Monoclinic Ag6NbVO8 from first principles

Ag6NbVO8 was derived from Ag3VO4 (C2/c) by replacing 50% of the V by Nb in an ordered pattern.

We optimised the atoms and lattice with plane-wave PBEsol in Quantum ESPRESSO, keeping the symmetry. We then ran the hybrid HSE06 (VASP) on the result. For comparison we relaxed it with the machine-learned potential PET-OMat-S.

Computing times, on virtual CPUs of a shared server
Method | k-points | One run
PBEsol (Quantum ESPRESSO) | 6×6×3 | 2.7 min on 16 CPUs
r2SCAN (GPAW) | 6×6×3 | not given
HSE06 (VASP) | 3×3×2 | not given
PET-OMat-S | n/a | under 1 s on 1 CPU
One run is the wall time to compute the 16-atom cell from scratch, at fixed geometry with those k-points, plus any analysis of its bands, orbitals and charges, which differs between methods.

In PBEsol, the conduction edge lies off the points of symmetry and was only roughly located, which at times puts the electron mass 10% or more off. In PBEsol, the valence edge lies off the points of symmetry and was only roughly located, which at times puts the hole mass 10% or more off.

The crystal is monoclinic (C2). Its primitive cell in POSCAR format:
Ag6NbVO8
1.0
-2.5099 -4.9282 -0.0524
2.5099 -4.9282 -0.0524
0 4.3837 9.3685
O Nb V Ag
8 1 1 6
Direct
0.5923 0.1472 0.2769
0.8528 0.4077 0.2231
0.3942 0.881 0.7202
0.119 0.6058 0.7798
0.5972 0.2195 0.5884
0.4092 0.7636 0.3986
0.7805 0.4028 0.9116
0.2364 0.5908 0.1014
0.4712 0.5288 0.75
0.5272 0.4728 0.25
0.7827 0.6746 0.5846
0.6865 0.7852 0.0931
0.2148 0.3135 0.4069
0.3254 0.2173 0.9154
0.0025 0.992 0.4926
0.008 0.9975 0.0074

Nb has 4 O at 1.86 to 1.87 Å; V has 4 O at 1.73 Å; Ag has 4 O at 2.12 to 2.54 Å.

Property | Method and value
Band gap (eV) | PBEsol gives 0.89, HSE06 gives 2.03
Formation energy (eV/atom) | PBEsol gives −1.136
Volume per atom (Å³) | PBEsol gives 14.41, PET-OMat-S gives 15.84
Bulk modulus (GPa) | PET-OMat-S gives 51
Harmonic-mean electron mass (m_e) | PBEsol gives 1.577
Harmonic-mean hole mass (m_e) | PBEsol gives 1.30

In PBEsol the gap is indirect; the valence edge is mainly Ag d and O p.

At 0 K, PET-OMat-S finds no imaginary vibration in a supercell of 64 atoms.